Monoclinic RbLiCdS2 from first principles

The starting structure is a calculated one from the Alexandria database (agm004992403).

HSE06: hybrid DFT (our DFT code), gave the structure
r2SCAN: meta-GGA DFT (our DFT code), relaxed for itself
PET-OMAD-S: machine-learned potential, relaxed for itself

Computing times, on virtual CPUs of a shared AMD EPYC server
Method | k-points | One run
HSE06 (our DFT code) | 7×7×3 | 54 s on 6 CPUs
HSE06 (VASP) | 4×4×2 | not given
r2SCAN (our DFT code) | 7×7×3 | 84 s on 1 CPU
r2SCAN+D3(BJ)-ATM (our DFT code) | 7×7×3 | 45 s on 1 CPU
HISS (our DFT code) | 4×4×2 | 84 s on 1 CPU
PET-OMAD-S | n/a | under 1 s on 1 CPU
One run is the wall time to compute the 10-atom cell from scratch, at fixed geometry with those k-points, plus any analysis of its bands, orbitals and charges, which differs between methods. Semilocal runs correct the energies, forces and stresses of HSE06 (VASP) and HISS (our DFT code) for a coarse k-mesh, and a single run's time leaves them out.

The formation energy's elemental references include the S8 molecule.

The crystal is monoclinic (C2/m). Its primitive cell in POSCAR format:
RbLiCdS2
1.0
6.6632 -2.1227 -0.0022
6.6632 2.1227 -0.0022
-1.4492 0 9.2422
Li S Rb Cd
2 4 2 2
Direct
0.1818 0.1818 0.556
0.8182 0.8182 0.444
0.1254 0.1254 0.802
0.8746 0.8746 0.198
0.3672 0.3672 0.5672
0.6328 0.6328 0.4328
0.1601 0.1601 0.1612
0.8399 0.8399 0.8388
0.4465 0.4465 0.3226
0.5535 0.5535 0.6774

At 0 K, PBEsol in our DFT code finds almost no stiffness against one strain.

Property | HSE06 | r2SCAN | PET-OMAD-S
Band gap (eV) | 2.92 | 2.39 | n/a
Formation energy (eV/atom) | −1.156 | −1.238 | −1.052
Volume per atom (Å³) | 26.14 | 26.04 | 25.25
Harmonic-mean electron mass (m_e) | n/a | 0.293 | n/a
Harmonic-mean hole mass (m_e) | n/a | 0.89 | n/a
Highest TO phonon at Γ (cm⁻¹) | n/a | n/a | 385

In HSE06 the gap is direct; the valence edge is mainly S p; the conduction edge is mainly S s and Cd s. HLE16 in the program VASP disagrees on the harmonic-mean hole mass, giving 1.36 m_e.